Relaxed structures: Ga2Al4AsSb5

One point defect at a time was put into Ga2Al4AsSb5: Al vacancy (site 2 of 3); Li interstitial. The perfect cell has 24 atoms. Its lattice was held, and the atoms relaxed.

A neutral Al vacancy (site 2 of 3) in Ga2Al4AsSb5 (Pmm2), 24-atom cell, relaxed in r2SCAN (our DFT code):
23
Lattice="-4.3045 0 -6.0644 4.3045 0 -6.0644 0 -12.9335 0" pbc="T T T"
Al 2.152 -6.597 -8.932
Al -2.152 -6.493 -8.926
Sb 0.133 -10.692 -7.7
As -0.012 -6.503 -7.562
Sb -0.004 -2.197 -7.555
Al -4.266 -12.849 -6.091
Al -0.039 -12.849 -6.091
Ga -4.266 -8.552 -6.1
Ga -0.039 -8.552 -6.1
Ga -0.001 -4.469 -6.12
Sb 2.152 -12.914 -4.576
Sb 2.152 -8.544 -4.576
Sb -2.152 -4.415 -4.522
Sb 2.152 -4.401 -4.543
Sb -2.152 -12.6 -4.417
Sb -2.152 -8.87 -4.422
Al 2.152 -10.727 -3.054
Al 2.152 -2.174 -3.081
Al -2.152 -2.074 -3.111
Sb -0.133 -10.692 -1.636
As 0.012 -6.503 -1.497
Sb 0.004 -2.197 -1.49
Ga 0.001 -4.469 -0.056

A neutral Al vacancy (site 2 of 3) in Ga2Al4AsSb5 (Pmm2), 24-atom cell, relaxed in PBEsol (VASP):
23
Lattice="-4.2994 0 -6.0482 4.2994 0 -6.0482 0 -12.9185 0" pbc="T T T"
Al -2.15 -10.718 -9.064
Al 2.15 -6.615 -8.919
Al -2.15 -6.494 -8.898
Sb 0.216 -10.68 -7.734
As -0.01 -6.509 -7.537
Sb -0.001 -2.186 -7.525
Al -4.25 -12.81 -6.075
Al -0.05 -12.81 -6.075
Ga -4.257 -8.568 -6.088
Ga -0.042 -8.568 -6.088
Ga -0.001 -4.468 -6.102
Sb 2.15 -12.891 -4.564
Sb 2.15 -8.548 -4.565
Sb -2.15 -4.403 -4.503
Sb 2.15 -4.4 -4.531
Sb -2.15 -12.475 -4.363
Sb -2.15 -8.949 -4.389
Al 2.15 -2.17 -3.071
Al -2.15 -2.035 -3.113
Sb -0.216 -10.68 -1.685
As 0.01 -6.509 -1.489
Sb 0.001 -2.186 -1.477
Ga 0.001 -4.468 -0.054

A neutral Li interstitial in Ga2Al4AsSb5 (Pmm2), 24-atom cell, relaxed in r2SCAN (our DFT code):
25
Lattice="-4.3045 0 -6.0644 4.3045 0 -6.0644 0 -12.9335 0" pbc="T T T"
Li 0.032 -10.61 -10.634
Al -2.099 -2.203 -9.06
Al 2.164 -2.203 -9.06
Al -2.188 -10.732 -8.998
Al -2.1 -6.444 -8.835
Al 2.164 -6.444 -8.835
Sb 0.032 -10.703 -7.513
As 0.032 -6.454 -7.495
Sb 0.032 -2.231 -7.489
Ga -4.272 -8.354 -6.062
Al -4.272 -0.117 -6.063
Ga 0.032 -8.464 -6.041
Ga -4.272 -4.459 -6.025
Ga 0.032 -4.461 -6.013
Al 0.032 -0.001 -6.04
Sb -2.121 -12.919 -4.478
Sb 2.186 -12.919 -4.478
Sb -2.127 -4.403 -4.475
Sb 2.191 -4.403 -4.475
Sb -2.107 -8.522 -4.446
Sb 2.172 -8.522 -4.446
Al -2.052 -10.732 -2.934
As 0.032 -6.408 -1.478
Sb 0.032 -2.278 -1.48
Sb 0.032 -10.733 -1.355

A neutral Li interstitial in Ga2Al4AsSb5 (Pmm2), 24-atom cell, relaxed in PBEsol (VASP):
25
Lattice="-4.2994 0 -6.0482 4.2994 0 -6.0482 0 -12.9185 0" pbc="T T T"
Li 0.032 -10.617 -10.585
Al -2.193 -10.714 -8.974
Al -2.093 -2.2 -9.041
Al 2.157 -2.2 -9.041
Al -2.096 -6.438 -8.807
Al 2.16 -6.438 -8.807
Sb 0.032 -10.683 -7.499
As 0.032 -6.445 -7.471
Sb 0.032 -2.234 -7.465
Al -4.267 -0.121 -6.051
Al 0.032 -12.915 -6.034
Ga 0.032 -8.454 -6.029
Ga -4.267 -8.338 -6.032
Ga -4.267 -4.461 -6.005
Ga 0.032 -4.456 -5.995
Sb -2.118 -12.898 -4.467
Sb 2.182 -12.898 -4.467
Sb -2.123 -4.402 -4.467
Sb 2.187 -4.402 -4.467
Sb -2.102 -8.508 -4.443
Sb 2.167 -8.508 -4.443
Al -2.042 -10.714 -2.926
As 0.032 -6.405 -1.478
Sb 0.032 -2.29 -1.483
Sb 0.032 -10.704 -1.334
